Computed properties of MgPb7S8 (P2/m)

The starting structure is that of PbS (Fm-3m), with 1/8 of the Pb replaced by Mg in one ordered arrangement.

How was it computed?
The geometry is from PBEsol (GPAW, 550 eV cutoff) under symmetry constraints. Values from the machine-learned potential PET-OMAD-S follow a separate relaxation.

Computing times, on virtual CPUs of a shared Intel Xeon server
Method | k-points | One run
PBEsol (GPAW) | 4×7×2 | 3.4 min on 8 CPUs
r2SCAN (VASP) | 4×7×2 | not given
PET-OMAD-S | n/a | under 1 s on 1 CPU
One run is the wall time to compute the 16-atom cell from scratch, at fixed geometry with those k-points, plus any analysis of its bands, orbitals and charges, which differs between methods.

The formation energy's elemental references include the S8 molecule.

Where are the atoms?
The crystal is monoclinic (P2/m). Its primitive cell in extended XYZ format, in Å:
16
Lattice="7.1499 0 -0.0175 0 4.1068 0 -2.4164 0 13.4301" pbc="T T T"
Mg 3.575 2.053 -0.009
S 2.219 0 11.948
S 1.205 2.053 8.427
S 0.014 0 4.978
S 5.769 2.053 1.513
S -1.035 2.053 11.9
S 4.72 0 8.435
S 3.528 2.053 4.985
S 2.514 0 1.465
Pb 0 0 0
Pb 3.511 2.053 10.141
Pb 2.367 0 6.706
Pb 1.223 2.053 3.272
Pb -0.004 0 10.172
Pb -1.208 2.053 6.715
Pb 4.737 0 3.241

Mg has 6 S at 2.67 to 2.74 Å; Pb has 6 S at 2.85 to 3.13 Å.

What does the calculation predict?
Formation energy (eV/atom): PBEsol gives −0.647, PET-OMAD-S gives −0.644
Bulk modulus (GPa): PET-OMAD-S gives 54

What is known of its stability?
At 0 K, PET-OMAD-S finds no imaginary vibration in a supercell of 32 atoms.